Cd4Al (Immm)

This crystal was derived from Mg4Al (Immm) by replacing Mg by Cd.

VASP relaxed the cell in r2SCAN, with PBE PAW potentials (Al, Cd), a 450 eV cutoff, Gaussian smearing of 0.1 eV. A copy was also relaxed with PBEsol (VASP), the machine-learned potential PET-OMAD-S and BEEF-vdW (VASP).

Computing times, on virtual CPUs of a shared Intel Xeon server
Method | k-points | One run
r2SCAN (VASP) | 12×12×12 | 5.6 min on 2 CPUs
PBEsol (VASP) | 12×12×12 | 3.5 min on 1 CPU
BEEF-vdW (VASP) | 12×12×12 | 3.8 min on 1 CPU
SCAN (VASP) | 12×12×12 | 11 min on 2 CPUs
PET-OMAD-S | n/a | under 1 s on 1 CPU
One run is the wall time to compute the 5-atom cell from scratch, at fixed geometry with those k-points, plus any analysis of its bands, orbitals and charges, which differs between methods.

BEEF-vdW is a GGA with nonlocal correlation for dispersion forces, fitted with surface chemistry in mind. The density of states is a broadened average over interpolated bands, and can be 20% or more from the value at the Fermi level itself.

Property | Method and value
Formation energy (eV/atom) | r2SCAN gives 0.095, PBEsol gives 0.065, BEEF-vdW gives 0.088
Volume per atom (Å³) | r2SCAN gives 20.86, PBEsol gives 20.28, PET-OMAD-S gives 20.37, BEEF-vdW gives 22.44
Bulk modulus (GPa) | PET-OMAD-S gives 56
Density of states at E_F (states/eV per atom) | r2SCAN gives 0.31, PBEsol gives 0.32, BEEF-vdW gives 0.35
Highest phonon at Γ (cm⁻¹) | PBEsol gives 187, PET-OMAD-S gives 177

It has no band gap in r2SCAN, and the states at the Fermi level are mainly Cd p and Cd s. With 16×16×16 k-points in place of 12×12×12, r2SCAN gives a density of states at E_F of 0.35 states/eV per atom.

At 0 K, PBEsol finds almost no stiffness against one strain. In r2SCAN it is unstable against its elements.

data_Cd4Al
_symmetry_space_group_name_H-M 'Immm'
_symmetry_Int_Tables_number 71
_cell_length_a 2.972
_cell_length_b 4.296
_cell_length_c 16.336
_cell_angle_alpha 90
_cell_angle_beta 90
_cell_angle_gamma 90
loop_
_atom_site_label
_atom_site_fract_x
_atom_site_fract_y
_atom_site_fract_z
Cd1 0 0 0.1974
Cd2 0 0 0.4054
Al1 0 0 0